Relaxed structures: LuNi2B2C

The amount of N in LuNi2B2C was varied, by putting it in place of one B atom in cells of 30 and 12 atoms. In each cell the atoms and the lattice relaxed.

LuNi2B2C (I4/mmm), relaxed in MS2 (GPAW):
{"group": "I4/mmm", "cell": {"a": 3.424, "c": 10.526}, "sites": [["B", "4e", 0, 0, 0.3601], ["C", "2b", 0, 0, 0.5], ["Lu", "2a", 0, 0, 0], ["Ni", "4d", 0, 0.5, 0.25]]}

N substituting for B in LuNi2B2C (I4/mmm), 10% N, relaxed in PBEsol (VASP):
{"group": "I4", "cell": {"a": 7.671, "c": 10.444}, "sites": [["B", "2a", 0, 0, 0.2309], ["B", "8c", 0.0992, 0.2987, 0.4573], ["B", "8c", 0.1007, 0.2979, 0.7428], ["C", "2a", 0, 0, 0.089], ["C", "8c", 0.1015, 0.3011, 0.6], ["Lu", "2a", 0, 0, 0.5955], ["Lu", "8c", 0.1027, 0.3035, 0.105], ["N", "2a", 0, 0, 0.9614], ["Ni", "4b", 0, 0.5, 0.3512], ["Ni", "8c", 0.0977, 0.8022, 0.8524], ["Ni", "8c", 0.1002, 0.8019, 0.3478]]}

N substituting for B in LuNi2B2C (I4/mmm), 10% N, relaxed in PBE (CP2K):
{"group": "I4", "cell": {"a": 7.764, "c": 10.549}, "sites": [["B", "2a", 0, 0, 0.2309], ["B", "8c", 0.0996, 0.299, 0.4586], ["B", "8c", 0.1007, 0.2978, 0.7411], ["C", "2a", 0, 0, 0.0909], ["C", "8c", 0.1022, 0.3016, 0.5998], ["Lu", "2a", 0, 0, 0.5958], ["Lu", "8c", 0.103, 0.304, 0.1053], ["N", "2a", 0, 0, 0.9643], ["Ni", "4b", 0, 0.5, 0.3512], ["Ni", "8c", 0.0981, 0.8013, 0.8506], ["Ni", "8c", 0.1, 0.8014, 0.3486]]}

N substituting for B in LuNi2B2C (I4/mmm), 25% N, relaxed in PBEsol (VASP):
12
Lattice="-3.4277 3.4277 0 -3.4273 -3.4273 0 1.7137 1.7137 5.2002" pbc="T T T"
Lu -3.427 0 0.228
B -1.714 -1.714 1.378
B -1.714 1.714 1.477
Ni -1.688 -0.011 2.603
Ni -3.438 1.739 2.603
Ni 0.011 1.688 2.603
Ni -1.739 3.438 2.603
B -3.427 0 3.702
N 0 0 3.744
C 0 0 5.085
Lu -1.714 -1.714 5.192
C -3.427 0 5.183

N substituting for B in LuNi2B2C (I4/mmm), 25% N, relaxed in PBE (GPAW):
12
Lattice="-3.4707 3.4707 0 -3.4702 -3.4702 0 1.7351 1.7351 5.2486" pbc="T T T"
Lu 0 0 0.003
Lu -3.47 0 0.235
B -1.735 -1.735 1.381
B -1.735 1.735 1.48
Ni -1.715 -0.01 2.62
Ni 0.01 1.715 2.62
Ni -3.481 1.755 2.62
Ni -1.755 3.481 2.62
B -3.47 0 3.748
N 0 0 3.795
C 0 0 5.136
C -3.47 0 5.232

N substituting for B in LuNi2B2C (I4/mmm), 25% N, relaxed in MS2 (GPAW):
12
Lattice="-3.4233 3.4233 0 -3.428 -3.428 0 1.714 1.714 5.2172" pbc="T T T"
Lu 0 0 0.014
Lu -3.426 -0.002 0.249
B -1.714 -1.714 1.351
B -1.712 1.712 1.468
Ni -1.694 -0.015 2.605
Ni -3.438 1.729 2.605
Ni 0.015 1.694 2.605
Ni -1.729 3.438 2.605
B -3.426 -0.002 3.746
N 0 0 3.755
C 0 0 5.092
C -3.426 -0.002 5.209
